Relaxed structures: GeO

Hydrostatic pressure was applied to GeO. The atoms and the lattice relaxed at each pressure.

GeO (Imm2), relaxed in LDA (VASP):
{"group": "Imm2", "cell": {"a": 2.931, "b": 12.481, "c": 4.099}, "sites": [["Ge", "4d", 0, 0.157, 0.0231], ["O", "4d", 0, 0.2919, 0.2585]]}

GeO (Imm2), relaxed in optPBE-vdW (VASP):
{"group": "Imm2", "cell": {"a": 3.043, "b": 12.954, "c": 4.22}, "sites": [["Ge", "4d", 0, 0.1593, 0.0197], ["O", "4d", 0, 0.2908, 0.2619]]}

GeO (Imm2), at 1 GPa, relaxed in r2SCAN+rVV10 (our DFT code) (doubtful):
{"group": "Imm2", "cell": {"a": 2.95, "b": 12.44, "c": 3.987}, "sites": [["Ge", "4d", 0, 0.1558, 0.0266], ["O", "4d", 0, 0.2942, 0.255]]}

GeO (Imm2), at 1 GPa, relaxed in rVV10 (our DFT code):
{"group": "Imm2", "cell": {"a": 3.063, "b": 12.198, "c": 3.925}, "sites": [["Ge", "4d", 0, 0.1518, 0.035], ["O", "4d", 0, 0.3011, 0.2466]]}

GeO (Imm2), at 1 GPa, relaxed in optPBE-vdW (VASP):
{"group": "Imm2", "cell": {"a": 3.039, "b": 12.418, "c": 4.027}, "sites": [["Ge", "4d", 0, 0.1543, 0.0296], ["O", "4d", 0, 0.2973, 0.252]]}

GeO (Imm2), at 1 GPa, relaxed in LDA (CP2K):
{"group": "Imm2", "cell": {"a": 2.929, "b": 12.088, "c": 3.896}, "sites": [["Ge", "4d", 0, 0.1529, 0.9683], ["O", "4d", 0, 0.2979, 0.7501]]}

GeO (Imm2), at 2 GPa, relaxed in r2SCAN+rVV10 (our DFT code):
{"group": "Imm2", "cell": {"a": 2.947, "b": 12.154, "c": 3.88}, "sites": [["Ge", "4d", 0, 0.347, 0.032], ["O", "4d", 0, 0.2024, 0.2496]]}

GeO (Imm2), at 2 GPa, relaxed in rVV10 (our DFT code):
{"group": "Imm2", "cell": {"a": 3.063, "b": 11.975, "c": 3.806}, "sites": [["Ge", "4d", 0, 0.3506, 0.0413], ["O", "4d", 0, 0.1957, 0.2403]]}

GeO (Imm2), at 2 GPa, relaxed in optPBE-vdW (VASP):
{"group": "Imm2", "cell": {"a": 3.035, "b": 12.132, "c": 3.897}, "sites": [["Ge", "4d", 0, 0.1514, 0.0364], ["O", "4d", 0, 0.3012, 0.2452]]}

GeO (Imm2), at 2 GPa, relaxed in LDA (CP2K):
{"group": "Imm2", "cell": {"a": 2.93, "b": 11.86, "c": 3.769}, "sites": [["Ge", "4d", 0, 0.1503, 0.0381], ["O", "4d", 0, 0.3013, 0.2435]]}

GeO (Imm2), at 4 GPa, relaxed in r2SCAN+rVV10 (our DFT code):
{"group": "Imm2", "cell": {"a": 2.94, "b": 11.808, "c": 3.733}, "sites": [["Ge", "4d", 0, 0.1494, 0.0398], ["O", "4d", 0, 0.3019, 0.2418]]}

GeO (Imm2), at 4 GPa, relaxed in rVV10 (our DFT code):
{"group": "Imm2", "cell": {"a": 3.06, "b": 11.68, "c": 3.654}, "sites": [["Ge", "4d", 0, 0.1461, 0.0499], ["O", "4d", 0, 0.3082, 0.2317]]}

GeO (Imm2), at 4 GPa, relaxed in LDA (VASP):
{"group": "Imm2", "cell": {"a": 2.948, "b": 11.574, "c": 3.55}, "sites": [["Ge", "4d", 0, 0.1463, 0.0518], ["O", "4d", 0, 0.3062, 0.2298]]}

GeO (Imm2), at 4 GPa, relaxed in optPBE-vdW (VASP):
{"group": "Imm2", "cell": {"a": 3.029, "b": 11.772, "c": 3.724}, "sites": [["Ge", "4d", 0, 0.3525, 0.0459], ["O", "4d", 0, 0.194, 0.2357]]}
